Crystal record: B4AlNAs4 (R3m)

This crystal was modelled from Ga4AlNP4 (R3m; itself made from GaP by substitution) by replacing Ga by B, then replacing P by As.

Method
We optimised the atoms and lattice with plane-wave PBEsol in VASP, keeping the symmetry. We then ran the hybrid HSE06 (VASP) on the result. For comparison we relaxed it with the machine-learned potential SevenNet-0 and r2SCAN (VASP).

Computing times, on virtual CPUs of a shared Intel Xeon server
Method | k-points | One run
PBEsol (VASP) | 9×9×9 | 2.1 min on 1 CPU
r2SCAN (VASP) | 9×9×9 | 3.2 min on 2 CPUs
HSE06 (VASP) | 5×5×5 | 6.1 min on 12 CPUs
SevenNet-0 | n/a | under 1 s on 1 CPU
One run is the wall time to compute the 10-atom cell from scratch, at fixed geometry with those k-points, plus any analysis of its bands, orbitals and charges, which differs between methods.

Structure
The crystal is trigonal (R3m). Its primitive cell in POSCAR format:
B4AlNAs4
1.0
-3.3306 0 0
1.6653 -2.8844 0
1.6653 0.9615 13.699
N Al As B
1 1 4 4
Direct
0.5129 0.7565 0.2694
0.8201 0.41 0.2301
0.8973 0.9487 0.846
0.096 0.548 0.644
0.2949 0.1475 0.4424
0.6993 0.3496 0.0489
0.9978 0.9989 0.9968
0.1965 0.5983 0.7948
0.3952 0.1976 0.5928
0.5899 0.7949 0.3848

Al has 1 As at 2.48 and 3 N at 2.00 Å.

Properties
Property | PBEsol | HSE06 | SevenNet-0 | r2SCAN
Band gap (eV) | 0.64 | 1.49 | n/a | 1.06
Formation energy (eV/atom) | −0.247 | n/a | −0.230 | −0.330
Volume per atom (Å³) | 13.16 | n/a | 13.35 | 13.20
Bulk modulus (GPa) | 144 | n/a | 133 | n/a
Harmonic-mean electron mass (m_e) | 0.412 | n/a | n/a | 0.428
Harmonic-mean hole mass (m_e) | 0.32 | n/a | n/a | 0.30
Shear modulus (GPa) | 116 | n/a | 58 | n/a
Debye temperature from elasticity (K) | 679 | n/a | 488 | n/a

In PBEsol the gap is indirect; the valence edge is mainly As p and B p.

Stability
At 0 K, PBEsol finds no imaginary vibration at the zone centre.